Tetragonal SrScGa from first principles

This crystal was built from SrScSn (P4/nmm) by replacing Sn by Ga.

Method
We optimised the atoms and lattice with plane-wave PBEsol in our DFT code, keeping the symmetry. For comparison we relaxed it with the machine-learned potential PET-OMAD-S, r2SCAN (our DFT code) and GAM (VASP).

Computing times, on virtual CPUs of a shared Intel Xeon server
Method | k-points | One run
PBEsol (our DFT code) | 8×8×5 | 35 s on 1 CPU
GAM (VASP) | 8×8×5 | not given
r2SCAN (our DFT code) | 8×8×5 | 83 s on 1 CPU
HSE06 (our DFT code) | 7×7×4 | 89 s on 4 CPUs
PET-OMAD-S | n/a | under 1 s on 1 CPU
One run is the wall time to compute the 6-atom cell from scratch, at fixed geometry with those k-points, plus any analysis of its bands, orbitals and charges, which differs between methods.

GAM is a nonseparable gradient functional of the Minnesota family, made for molecules, including those with transition metals. The density of states is a broadened average over interpolated bands, and can be 20% or more from the value at the Fermi level itself.

Structure
The crystal is tetragonal (P4/nmm). Its primitive cell in fractional coordinates:
a, b, c = 4.798, 4.798, 7.213 Å; α, β, γ = 90°, 90°, 90°
Sc 0 0 0
Sc 0.5 0.5 0
Sr 0.5 0 0.3599
Sr 0 0.5 0.6401
Ga 0.5 0 0.8028
Ga 0 0.5 0.1972

Properties
Property | PBEsol | PET-OMAD-S | r2SCAN | GAM
Formation energy (eV/atom) | −0.395 | −0.394 | −0.480 | −0.105
Volume per atom (Å³) | 27.67 | 27.60 | 28.68 | 29.72
Bulk modulus (GPa) | 40 | 38 | n/a | n/a
Density of states at E_F (states/eV per atom) | 0.46 | n/a | n/a | 1.03
Shear modulus (GPa) | 22 | 20 | n/a | n/a
Debye temperature from elasticity (K) | 253 | 242 | n/a | n/a
Highest phonon at Γ (cm⁻¹) | 208 | 202 | n/a | n/a

It has no band gap in PBEsol.

Stability
At 0 K, PBEsol finds no imaginary vibration in a supercell of 108 atoms.